Relaxed structures: ZrSnS2Se2

In ZrSnS2Se2, one Sn atom in 6 was replaced by In, Sb or Pt. All runs used one cell of 36 atoms, in which the atoms and the lattice relaxed.

ZrSnS2Se2 (C2/m), relaxed in rVV10:
{"group": "C2/m", "cell": {"a": 13.451, "b": 3.789, "c": 6.74, "beta": 118.01}, "sites": [["S", "4i", 0.1196, 0.5, 0.9556], ["Se", "4i", 0.1376, 0, 0.4656], ["Sn", "2d", 0, 0.5, 0.5], ["Zr", "2a", 0, 0, 0]]}

ZrSnS2Se2 (C2/m), relaxed in r2SCAN+D3(BJ)-ATM:
{"group": "C2/m", "cell": {"a": 13.771, "b": 3.731, "c": 6.579, "beta": 117.09}, "sites": [["S", "4i", 0.1151, 0.5, 0.9494], ["Se", "4i", 0.1304, 0, 0.4658], ["Sn", "2d", 0, 0.5, 0.5], ["Zr", "2a", 0, 0, 0]]}

ZrSnS2Se2 (C2/m), relaxed in HSE06+D3(BJ):
{"group": "C2/m", "cell": {"a": 13.223, "b": 3.685, "c": 6.473, "beta": 117.77}, "sites": [["S", "4i", 0.1213, 0.5, 0.9556], ["Se", "4i", 0.1363, 0, 0.472], ["Sn", "2d", 0, 0.5, 0.5], ["Zr", "2a", 0, 0, 0]]}

In substituting for Sn in ZrSnS2Se2 (C2/m), 1 in 6, relaxed in r2SCAN+D3(BJ):
{"group": "C2/m", "cell": {"a": 13.848, "b": 11.217, "c": 13.195, "beta": 120.47}, "sites": [["In", "2d", 0, 0.5, 0.5], ["S", "4i", 0.1176, 0.5, 0.8915], ["S", "4i", 0.1227, 0.5, 0.3884], ["S", "8j", 0.1153, 0.1668, 0.8924], ["S", "8j", 0.1188, 0.1664, 0.3935], ["Se", "4i", 0.1316, 0, 0.6505], ["Se", "4i", 0.1349, 0, 0.1507], ["Se", "8j", 0.133, 0.3331, 0.1497], ["Se", "8j", 0.1334, 0.3313, 0.6519], ["Sn", "2b", 0, 0.5, 0], ["Sn", "4g", 0, 0.1664, 0], ["Sn", "4h", 0, 0.1677, 0.5], ["Zr", "4i", 0.002, 0, 0.2501], ["Zr", "8j", 0.0016, 0.3356, 0.2537]]}

In substituting for Sn in ZrSnS2Se2 (C2/m), 1 in 6, relaxed in rVV10:
{"group": "C2/m", "cell": {"a": 13.865, "b": 11.396, "c": 13.297, "beta": 120.41}, "sites": [["In", "2a", 0, 0, 0], ["S", "4i", 0.2287, 0.5, 0.608], ["S", "4i", 0.2365, 0, 0.111], ["S", "8j", 0.2247, 0.167, 0.6069], ["S", "8j", 0.2272, 0.3335, 0.1062], ["Se", "4i", 0.0167, 0, 0.6566], ["Se", "4i", 0.0198, 0.5, 0.1569], ["Se", "8j", 0.0172, 0.3332, 0.6555], ["Se", "8j", 0.019, 0.1677, 0.157], ["Sn", "2d", 0, 0.5, 0.5], ["Sn", "4g", 0, 0.3325, 0], ["Sn", "4h", 0, 0.1663, 0.5], ["Zr", "4i", 0.2483, 0, 0.7501], ["Zr", "8j", 0.2482, 0.1642, 0.2467]]}

Sb substituting for Sn in ZrSnS2Se2 (C2/m), 1 in 6, relaxed in r2SCAN+D3(BJ):
{"group": "C2/m", "cell": {"a": 13.932, "b": 11.154, "c": 13.171, "beta": 119.07}, "sites": [["S", "4i", 0.112, 0.5, 0.3904], ["S", "4i", 0.1181, 0.5, 0.8927], ["S", "8j", 0.114, 0.1673, 0.3887], ["S", "8j", 0.1184, 0.166, 0.8922], ["Sb", "2d", 0, 0.5, 0.5], ["Se", "4i", 0.1305, 0, 0.149], ["Se", "4i", 0.1328, 0, 0.6475], ["Se", "8j", 0.1308, 0.3333, 0.1495], ["Se", "8j", 0.1332, 0.3331, 0.649], ["Sn", "2b", 0, 0.5, 0], ["Sn", "4g", 0, 0.1665, 0], ["Sn", "4h", 0, 0.1662, 0.5], ["Zr", "4i", 0.0016, 0, 0.7502], ["Zr", "8j", 0.004, 0.332, 0.7539]]}

Sb substituting for Sn in ZrSnS2Se2 (C2/m), 1 in 6, relaxed in rVV10:
{"group": "C2/m", "cell": {"a": 13.861, "b": 11.348, "c": 13.502, "beta": 120.66}, "sites": [["S", "4i", 0.1161, 0.5, 0.3899], ["S", "4i", 0.1214, 0.5, 0.893], ["S", "8j", 0.1173, 0.1673, 0.3893], ["S", "8j", 0.1208, 0.1658, 0.8932], ["Sb", "2d", 0, 0.5, 0.5], ["Se", "4i", 0.1366, 0, 0.155], ["Se", "4i", 0.1379, 0, 0.6533], ["Se", "8j", 0.136, 0.3332, 0.1551], ["Se", "8j", 0.1404, 0.3314, 0.6571], ["Sn", "2b", 0, 0.5, 0], ["Sn", "4g", 0, 0.1663, 0], ["Sn", "4h", 0, 0.1668, 0.5], ["Zr", "4i", 0.0014, 0, 0.7503], ["Zr", "8j", 0.0044, 0.3328, 0.7525]]}

Sb substituting for Sn in ZrSnS2Se2 (C2/m), 1 in 6, relaxed in HSE06+D3(BJ):
{"group": "C2/m", "cell": {"a": 13.479, "b": 11.027, "c": 12.984, "beta": 119.74}, "sites": [["S", "4i", 0.1179, 0.5, 0.3935], ["S", "4i", 0.1228, 0.5, 0.8946], ["S", "8j", 0.1198, 0.1674, 0.3921], ["S", "8j", 0.1227, 0.166, 0.8942], ["Sb", "2d", 0, 0.5, 0.5], ["Se", "4i", 0.1358, 0, 0.151], ["Se", "4i", 0.1374, 0, 0.6498], ["Se", "8j", 0.1363, 0.3331, 0.1517], ["Se", "8j", 0.1378, 0.333, 0.6518], ["Sn", "2b", 0, 0.5, 0], ["Sn", "4g", 0, 0.1664, 0], ["Sn", "4h", 0, 0.1663, 0.5], ["Zr", "4i", 0.0006, 0, 0.7498], ["Zr", "8j", 0.0028, 0.3324, 0.7533]]}

Pt substituting for Sn in ZrSnS2Se2 (C2/m), 1 in 6, relaxed in r2SCAN+D3(BJ):
{"group": "C2/m", "cell": {"a": 13.932, "b": 11.153, "c": 13.0, "beta": 119.68}, "sites": [["Pt", "2d", 0, 0.5, 0.5], ["S", "4i", 0.1114, 0.5, 0.4023], ["S", "4i", 0.117, 0.5, 0.8917], ["S", "8j", 0.1157, 0.1652, 0.3894], ["S", "8j", 0.12, 0.1686, 0.8934], ["Se", "4i", 0.1309, 0, 0.1492], ["Se", "4i", 0.1347, 0, 0.6489], ["Se", "8j", 0.1295, 0.3414, 0.639], ["Se", "8j", 0.1306, 0.3339, 0.1527], ["Sn", "2b", 0, 0.5, 0], ["Sn", "4g", 0, 0.1685, 0], ["Sn", "4h", 0, 0.1659, 0.5], ["Zr", "4i", 0.0043, 0, 0.7539], ["Zr", "8j", 0.0049, 0.3336, 0.7457]]}

Pt substituting for Sn in ZrSnS2Se2 (C2/m), 1 in 6, relaxed in rVV10:
{"group": "C2/m", "cell": {"a": 13.885, "b": 11.34, "c": 13.311, "beta": 121.2}, "sites": [["Pt", "2d", 0, 0.5, 0.5], ["S", "4i", 0.1127, 0.5, 0.4033], ["S", "4i", 0.1194, 0.5, 0.893], ["S", "8j", 0.1186, 0.1652, 0.39], ["S", "8j", 0.1239, 0.1683, 0.8939], ["Se", "4i", 0.136, 0, 0.1556], ["Se", "4i", 0.1409, 0, 0.655], ["Se", "8j", 0.1348, 0.3423, 0.6446], ["Se", "8j", 0.1362, 0.3337, 0.1594], ["Sn", "2b", 0, 0.5, 0], ["Sn", "4g", 0, 0.1686, 0], ["Sn", "4h", 0, 0.1663, 0.5], ["Zr", "4i", 0.0054, 0, 0.7539], ["Zr", "8j", 0.0057, 0.3326, 0.7462]]}

Pt substituting for Sn in ZrSnS2Se2 (C2/m), 1 in 6, relaxed in r2SCAN+D3(BJ)-ATM:
{"group": "C2/m", "cell": {"a": 14.026, "b": 11.161, "c": 13.019, "beta": 119.51}, "sites": [["Pt", "2d", 0, 0.5, 0.5], ["S", "4i", 0.1098, 0.5, 0.4012], ["S", "4i", 0.1165, 0.5, 0.8916], ["S", "8j", 0.1142, 0.1653, 0.3885], ["S", "8j", 0.1194, 0.1686, 0.8932], ["Se", "4i", 0.1296, 0, 0.1488], ["Se", "4i", 0.1338, 0, 0.6482], ["Se", "8j", 0.1284, 0.3415, 0.6382], ["Se", "8j", 0.1294, 0.334, 0.1522], ["Sn", "2b", 0, 0.5, 0], ["Sn", "4g", 0, 0.1685, 0], ["Sn", "4h", 0, 0.1659, 0.5], ["Zr", "4i", 0.0048, 0, 0.7541], ["Zr", "8j", 0.0055, 0.3336, 0.7461]]}

Pt substituting for Sn in ZrSnS2Se2 (C2/m), 1 in 6, relaxed in HSE06+D3(BJ):
{"group": "C2/m", "cell": {"a": 13.496, "b": 11.028, "c": 12.781, "beta": 120.23}, "sites": [["Pt", "2d", 0, 0.5, 0.5], ["S", "4i", 0.1176, 0.5, 0.4057], ["S", "4i", 0.1214, 0.5, 0.8935], ["S", "8j", 0.1208, 0.1648, 0.3921], ["S", "8j", 0.1249, 0.1692, 0.8955], ["Se", "4i", 0.1358, 0, 0.1515], ["Se", "4i", 0.1399, 0, 0.6512], ["Se", "8j", 0.1347, 0.3411, 0.6411], ["Se", "8j", 0.1353, 0.3335, 0.1552], ["Sn", "2b", 0, 0.5, 0], ["Sn", "4g", 0, 0.1686, 0], ["Sn", "4h", 0, 0.1655, 0.5], ["Zr", "4i", 0.0051, 0, 0.7549], ["Zr", "8j", 0.0043, 0.3339, 0.744]]}
